Trigonal WSn2NbS8 from first principles

This crystal was derived from WMo2ReS8 (P3m1; itself made from MoS2 by substitution) by replacing Mo by Sn, then replacing Re by Nb.

PBE+D3(BJ): plane-wave DFT (VASP), gave the structure

Computing times, on virtual CPUs of a shared server
Method | k-points | One run
PBE+D3(BJ) (VASP) | 11×11×2 | 93 s on 6 CPUs
r2SCAN+rVV10 (VASP) | 11×11×2 | 33 min on 4 CPUs
One run is the wall time to compute the 12-atom cell from scratch, at fixed geometry with those k-points, plus any analysis of its bands, orbitals and charges, which differs between methods.

A machine-learned potential finds that this structure, once disturbed, distorts and gains at least 110 meV per atom. The density of states is a broadened average over interpolated bands, and can be 20% or more from the value at the Fermi level itself. The orbitals' densities at the program's own Fermi level add up to more than the PBE+D3(BJ) density of states. Two such values in three are over 10% too low, and some by half. The formation energy's elemental references include the S8 molecule.

The crystal is trigonal, P3m1 (No. 156), with a = 3.400 Å, c = 23.820 Å. Its sites are S 1b (1/3, 2/3, 0.3039), 1a (0, 0, 0.1887), 1b (1/3, 2/3, 0.4418), 1a (0, 0, 0.0602), 1b (1/3, 2/3, 0.8137), 1a (0, 0, 0.6951), 1b (1/3, 2/3, 0.9391), 1a (0, 0, 0.5574); Sn 1a (0, 0, 0.3727), 1b (1/3, 2/3, 0.6261); W 1a (0, 0, 0.8764); Nb 1b (1/3, 2/3, 0.1249).

Method | Formation energy (eV/atom) | Volume per atom (Å³) | Density of states within 0.4 eV of E_F (states/eV per atom)
PBE+D3(BJ) | −0.571 | 19.87 | 0.25

It has no band gap in PBE+D3(BJ), and the states at the Fermi level are mainly Nb d and S p.